Ta4Nb3C7 (R3m)

The starting structure is that of TaC (Fm-3m), with 3/7 of the Ta replaced by Nb in one ordered arrangement.

How was it computed?
Structure relaxed by PBEsol in the program VASP. Relaxed separately: the machine-learned potential PET-OMat-S.

Computing times, on virtual CPUs of a shared server
Method | k-points | One run
PBEsol (VASP) | 12×12×12 | 3.2 min on 12 CPUs
r2SCAN+rVV10 (VASP) | 12×12×12 | 23 min on 16 CPUs
PET-OMat-S | n/a | under 1 s on 1 CPU
One run is the wall time to compute the 14-atom cell from scratch, at fixed geometry with those k-points, plus any analysis of its bands, orbitals and charges, which differs between methods.

The density of states is a broadened average over interpolated bands, and can be 20% or more from the value at the Fermi level itself. The formation energy's elemental references include diamond-cubic C.

Where are the atoms?
data_Ta4Nb3C7
_symmetry_space_group_name_H-M 'R3m'
_symmetry_Int_Tables_number 160
_cell_length_a 3.144
_cell_length_b 3.144
_cell_length_c 53.896
_cell_angle_alpha 90
_cell_angle_beta 90
_cell_angle_gamma 120
loop_
_atom_site_label
_atom_site_fract_x
_atom_site_fract_y
_atom_site_fract_z
C1 0 0 0.3574
C2 0 0 0.0714
C3 0 0 0.7857
C4 0 0 0.4997
C5 0 0 0.2143
C6 0 0 0.9288
C7 0 0 0.6426
Nb1 0 0 0.0001
Nb2 0 0 0.8572
Nb3 0 0 0.5713
Ta1 0 0 0.7142
Ta2 0 0 0.4286
Ta3 0 0 0.1429
Ta4 0 0 0.2858

What is known of its stability?
At 0 K, PET-OMat-S finds no imaginary vibration in a supercell of 56 atoms.

What does the calculation predict?
Property | PBEsol | PET-OMat-S
Formation energy (eV/atom) | −0.661 | −0.592
Volume per atom (Å³) | 10.98 | 11.32
Bulk modulus (GPa) | n/a | 302
Density of states within 0.4 eV of E_F (states/eV per atom) | 0.33 | n/a

It has no band gap in PBEsol, and the states at the Fermi level are mainly Ta d and Nb d.